Relaxed structures: V3IrNi3Si5

In V3IrNi3Si5, every V atom was replaced by Ti, Zr, Nb or Ta. Each began in the structure of V3IrNi3Si5, and the atoms and the lattice relaxed within its symmetry.

Ti3IrNi3Si5 (R3m), held on the lattice of V3IrNi3Si5, relaxed in PBEsol (VASP):
{"group": "R3m", "cell": {"a": 3.811, "c": 39.515}, "sites": [["Ir", "3a", 0, 0, 0.9994], ["Ni", "3a", 0, 0, 0.2474], ["Ni", "3a", 0, 0, 0.5041], ["Ni", "3a", 0, 0, 0.7486], ["Si", "3a", 0, 0, 0.0624], ["Si", "3a", 0, 0, 0.189], ["Si", "3a", 0, 0, 0.3075], ["Si", "3a", 0, 0, 0.5622], ["Si", "3a", 0, 0, 0.6914], ["Ti", "3a", 0, 0, 0.4366], ["Ti", "3a", 0, 0, 0.8164], ["Ti", "3a", 0, 0, 0.9349]]}
